Crystal record: Ba3La6CoRu2 (P-31m)

Ba3La6CoRu2 was built from BaLa2Co (P-3m1) by replacing 66.7% of the Co by Cu in an ordered pattern, then replacing Cu by Ru.

The geometry is from r2SCAN (500 eV cutoff) under symmetry constraints. Values from the hybrid HSE06, PBEsol and the machine-learned potential MACE-MPA-0 follow a separate relaxation.

Computing times, on virtual CPUs of a shared AMD EPYC server
Method | k-points | One run
r2SCAN | 5×5×4 | 2.2 min on 1 CPU
PBEsol | 5×5×4 | 69 s on 1 CPU
r2SCAN (second run) | 5×5×4 | 99 s on 1 CPU
HSE06 | 5×5×4 | 87 s on 8 CPUs
MACE-MPA-0 | n/a | under 1 s on 1 CPU
One run is the wall time to compute the 12-atom cell from scratch, at fixed geometry with those k-points, plus any analysis of its bands, orbitals and charges, which differs between methods.

The properties listed below are for a state with no moment on Co. HSE06 tends to make a metal's bands too wide and its moments too large, so a GGA is often nearer to measurement. The density of states is a broadened average over interpolated bands, and can be 20% or more from the value at the Fermi level itself.

{"space_group": "P-31m (No. 162)", "abc_angstrom": [7.306, 7.306, 9.941], "angles": [90, 90, 120], "sites": [["Ru", "2d", 0.3333, 0.6667, 0.5], ["Co", "1b", 0, 0, 0.5], ["Ba", "2c", 0.3333, 0.6667, 0], ["Ba", "1a", 0, 0, 0], ["La", "6k", 0, 0.3297, 0.6444]]}

At 0 K, PBEsol finds no imaginary vibration at the zone centre.

Property | r2SCAN | HSE06 | PBEsol | MACE-MPA-0
Formation energy (eV/atom) | −0.101 | −0.098 | −0.087 | −0.143
Volume per atom (Å³) | 38.30 | 38.81 | 35.51 | 38.43
Bulk modulus (GPa) | n/a | n/a | 22 | 23
Density of states within 0.4 eV of E_F (states/eV per atom) | 0.99 | 0.83 | 0.99 | n/a
Shear modulus (GPa) | n/a | n/a | 10 | 9
Debye temperature from elasticity (K) | n/a | n/a | 133 | 130
Highest phonon at Γ (cm⁻¹) | n/a | n/a | 138 | 125

It has no band gap in r2SCAN, and the states at the Fermi level are mainly La d and Ba d. It has none in HSE06 either.